Relaxed structures: SrCa4CdSe6

In SrCa4CdSe6, every Se atom was replaced by S or Te. Each began in the structure of SrCa4CdSe6, and the atoms and the lattice relaxed within its symmetry.

SrCa4CdSe6 (C2/m), relaxed in HSE06 (our DFT code):
{"group": "C2/m", "cell": {"a": 7.274, "b": 12.71, "c": 7.27, "beta": 108.99}, "sites": [["Ca", "4g", 0, 0.3331, 0], ["Ca", "4h", 0, 0.1667, 0.5], ["Cd", "2d", 0, 0.5, 0.5], ["Se", "4i", 0.2376, 0.5, 0.2617], ["Se", "8j", 0.2433, 0.3313, 0.7448], ["Sr", "2a", 0, 0, 0]]}

SrCa4CdSe6 (C2/m), relaxed in HISS+SOC (our DFT code):
{"group": "C2/m", "cell": {"a": 7.264, "b": 12.691, "c": 7.259, "beta": 108.96}, "sites": [["Ca", "4g", 0, 0.3332, 0], ["Ca", "4h", 0, 0.1668, 0.5], ["Cd", "2d", 0, 0.5, 0.5], ["Se", "4i", 0.2372, 0.5, 0.2622], ["Se", "8j", 0.2431, 0.3317, 0.7447], ["Sr", "2a", 0, 0, 0]]}

SrCa4CdSe6 (C2/m), relaxed in rev-vdW-DF2 (CP2K):
{"group": "C2/m", "cell": {"a": 7.286, "b": 12.725, "c": 7.283, "beta": 109.11}, "sites": [["Ca", "4g", 0, 0.3332, 0], ["Ca", "4h", 0, 0.1665, 0.5], ["Cd", "2d", 0, 0.5, 0.5], ["Se", "4i", 0.2391, 0.5, 0.2601], ["Se", "8j", 0.2438, 0.3304, 0.7451], ["Sr", "2a", 0, 0, 0]]}

SrCa4CdS6 (C2/m), relaxed in PBEsol (our DFT code):
{"group": "C2/m", "cell": {"a": 6.902, "b": 12.067, "c": 6.897, "beta": 109.03}, "sites": [["Ca", "4g", 0, 0.3333, 0], ["Ca", "4h", 0, 0.1668, 0.5], ["Cd", "2d", 0, 0.5, 0.5], ["S", "4i", 0.2382, 0.5, 0.2609], ["S", "8j", 0.2438, 0.3304, 0.7452], ["Sr", "2a", 0, 0, 0]]}

SrCa4CdS6 (C2/m), relaxed in r2SCAN (our DFT code):
{"group": "C2/m", "cell": {"a": 6.98, "b": 12.196, "c": 6.974, "beta": 109.0}, "sites": [["Ca", "4g", 0, 0.3334, 0], ["Ca", "4h", 0, 0.167, 0.5], ["Cd", "2d", 0, 0.5, 0.5], ["S", "4i", 0.2381, 0.5, 0.2613], ["S", "8j", 0.2439, 0.3304, 0.7454], ["Sr", "2a", 0, 0, 0]]}

SrCa4CdS6 (C2/m), relaxed in HISS+SOC (our DFT code):
{"group": "C2/m", "cell": {"a": 6.966, "b": 12.172, "c": 6.959, "beta": 108.95}, "sites": [["Ca", "4g", 0, 0.3336, 0], ["Ca", "4h", 0, 0.1671, 0.5], ["Cd", "2d", 0, 0.5, 0.5], ["S", "4i", 0.2377, 0.5, 0.262], ["S", "8j", 0.2437, 0.331, 0.7454], ["Sr", "2a", 0, 0, 0]]}

SrCa4CdTe6 (C2/m), relaxed in PBEsol (our DFT code):
{"group": "C2/m", "cell": {"a": 7.701, "b": 13.443, "c": 7.701, "beta": 109.05}, "sites": [["Ca", "4g", 0, 0.331, 0], ["Ca", "4h", 0, 0.1649, 0.5], ["Cd", "2d", 0, 0.5, 0.5], ["Sr", "2a", 0, 0, 0], ["Te", "4i", 0.2351, 0.5, 0.2608], ["Te", "8j", 0.2409, 0.3325, 0.742]]}

SrCa4CdTe6 (C2/m), relaxed in r2SCAN (our DFT code):
{"group": "C2/m", "cell": {"a": 7.805, "b": 13.632, "c": 7.803, "beta": 108.95}, "sites": [["Ca", "4g", 0, 0.3317, 0], ["Ca", "4h", 0, 0.1657, 0.5], ["Cd", "2d", 0, 0.5, 0.5], ["Sr", "2a", 0, 0, 0], ["Te", "4i", 0.2357, 0.5, 0.262], ["Te", "8j", 0.2422, 0.3321, 0.7435]]}

SrCa4CdTe6 (C2/m), relaxed in HISS+SOC (our DFT code):
{"group": "C2/m", "cell": {"a": 7.797, "b": 13.628, "c": 7.795, "beta": 108.88}, "sites": [["Ca", "4g", 0, 0.3319, 0], ["Ca", "4h", 0, 0.1661, 0.5], ["Cd", "2d", 0, 0.5, 0.5], ["Sr", "2a", 0, 0, 0], ["Te", "4i", 0.2349, 0.5, 0.2633], ["Te", "8j", 0.2423, 0.3327, 0.7436]]}

SrCa4CdTe6 (C2/m), relaxed in rev-vdW-DF2 (CP2K):
{"group": "C2/m", "cell": {"a": 7.784, "b": 13.579, "c": 7.785, "beta": 109.11}, "sites": [["Ca", "4g", 0, 0.3317, 0], ["Ca", "4h", 0, 0.1652, 0.5], ["Cd", "2d", 0, 0.5, 0.5], ["Sr", "2a", 0, 0, 0], ["Te", "4i", 0.2375, 0.5, 0.2597], ["Te", "8j", 0.2426, 0.3314, 0.7437]]}

SrCa4CdS6 (C2/m), held on the lattice of SrCa4CdSe6, relaxed in HSE06 (our DFT code):
{"group": "C2/m", "cell": {"a": 7.274, "b": 12.71, "c": 7.27, "beta": 108.99}, "sites": [["Ca", "4g", 0, 0.3339, 0], ["Ca", "4h", 0, 0.1695, 0.5], ["Cd", "2d", 0, 0.5, 0.5], ["S", "4i", 0.2348, 0.5, 0.265], ["S", "8j", 0.2463, 0.3304, 0.7479], ["Sr", "2a", 0, 0, 0]]}

SrCa4CdS6 (C2/m), held on the lattice of SrCa4CdSe6, relaxed in PBEsol (our DFT code):
{"group": "C2/m", "cell": {"a": 7.19, "b": 12.562, "c": 7.187, "beta": 109.07}, "sites": [["Ca", "4g", 0, 0.3339, 0], ["Ca", "4h", 0, 0.169, 0.5], ["Cd", "2d", 0, 0.5, 0.5], ["S", "4i", 0.2359, 0.5, 0.264], ["S", "8j", 0.2455, 0.3304, 0.7471], ["Sr", "2a", 0, 0, 0]]}

SrCa4CdS6 (C2/m), held on the lattice of SrCa4CdSe6, relaxed in r2SCAN (our DFT code):
{"group": "C2/m", "cell": {"a": 7.27, "b": 12.7, "c": 7.266, "beta": 109.01}, "sites": [["Ca", "4g", 0, 0.3339, 0], ["Ca", "4h", 0, 0.1692, 0.5], ["Cd", "2d", 0, 0.5, 0.5], ["S", "4i", 0.2358, 0.5, 0.2641], ["S", "8j", 0.2456, 0.3303, 0.7474], ["Sr", "2a", 0, 0, 0]]}

SrCa4CdS6 (C2/m), held on the lattice of SrCa4CdSe6, relaxed in HISS+SOC (our DFT code):
{"group": "C2/m", "cell": {"a": 7.264, "b": 12.69, "c": 7.259, "beta": 108.96}, "sites": [["Ca", "4g", 0, 0.334, 0], ["Ca", "4h", 0, 0.1694, 0.5], ["Cd", "2d", 0, 0.5, 0.5], ["S", "4i", 0.2341, 0.5, 0.2658], ["S", "8j", 0.246, 0.3309, 0.7477], ["Sr", "2a", 0, 0, 0]]}
